Crystal record: W4Rh (I4/m)

This crystal was derived from W4Ag (I4/m; itself made from W by substitution) by replacing Ag by Rh.

Method
Structure relaxed by r2SCAN in our DFT code. Relaxed separately: PBEsol (our DFT code).

Computing times, on virtual CPUs of a shared AMD EPYC server
Method | k-points | One run
r2SCAN (our DFT code) | 13×13×13 | 1.9 min on 1 CPU
PBEsol (our DFT code) | 13×13×13 | 50 s on 1 CPU
MS-PBEl (VASP) | 13×13×13 | not given
r2SCAN+SOC (our DFT code) | 13×13×13 | 2.8 min on 2 CPUs
HSE06 (our DFT code) | 11×11×11 | 1.8 min on 12 CPUs
PBEsol+DMFT (w2dynamics) | 12×12×12 | not given
One run is the wall time to compute the 5-atom cell from scratch, at fixed geometry with those k-points, plus any analysis of its bands, orbitals and charges, which differs between methods. DMFT's k-points and times are for primitive cells, which can have fewer atoms, and one run covers its bands and all the iterations of its loop.

A machine-learned potential finds that this structure, once disturbed, distorts and gains at least 7 meV per atom. The plasma energy is the unscreened one, from the bands' slopes on the Fermi surface, which was sampled on a fine grid of its own, and not on the k-mesh. It is not the plasmon's energy, which is shifted by transitions between bands. Among metals that have been measured, Drude fits to optical data mostly come within 10% of such values for simple and noble metals. They are up to about 40% lower for transition metals and their compounds, and lower still for strongly correlated ones. The mean over directions is a root mean square. Spin-orbit coupling can matter with W: in tests on metals with 5d elements, it lowered the plasma energy by 5% typically and 17% at most. The product ρλ of resistivity and mean free path follows from the Fermi surface alone, which was sampled on a fine grid of its own, and not on the k-mesh. It assumes one mean free path λ for all electrons, and gives neither ρ nor λ by itself. The smaller it is, the less resistivity a thin film's or wire's surfaces add. As a guide to real films it is rough: among metals that have been measured, fits to resistivity against thickness match it for some, and are larger for most, at times tenfold. The mean over directions is a harmonic one. Spin-orbit coupling can matter with W: in tests on W and Pt, it raised ρλ by 10 to 25%.

Structure
The crystal is tetragonal (I4/m). Its primitive cell in JSON:
{"lattice_angstrom": [[-3.4981, 3.4981, 1.5938], [3.4981, -3.4981, 1.5938], [3.4981, 3.4981, -1.5938]], "species": ["Rh", "W", "W", "W", "W"], "fractional": [[0.0, 0.0, 0.0], [0.3946, 0.1947, 0.5893], [0.1947, 0.6054, 0.8], [0.8053, 0.3946, 0.2], [0.6054, 0.8053, 0.4107]]}

Properties
Property | r2SCAN | PBEsol
Formation energy (eV/atom) | 0.163 | 0.148
Volume per atom (Å³) | 15.60 | 15.39
Drude plasma energy (mean over directions), in eV | 5.13 | 5.07
Resistivity times mean free path, ρλ (mean over directions), in 10⁻¹⁶ Ω m² | 8.28 | 8.26

It has no band gap in r2SCAN, and the states at the Fermi level are mainly W d and Rh d. It has none in HSE06 either. Dynamical mean-field theory (PBEsol+DMFT in w2dynamics; U = 4.5 eV and J = 0.67 eV on Rh d) describes the paramagnet at 600 K. Such results depend on U and J. The paramagnet is a Fermi liquid. It has a mass enhancement of 1.0 and no large unscreened d moment.

Stability
At 0 K, PBEsol finds no imaginary vibration at the zone centre, though the machine-learned potential PET-OMAD-S finds a vibration that is very soft or unstable. In r2SCAN it is unstable against its elements.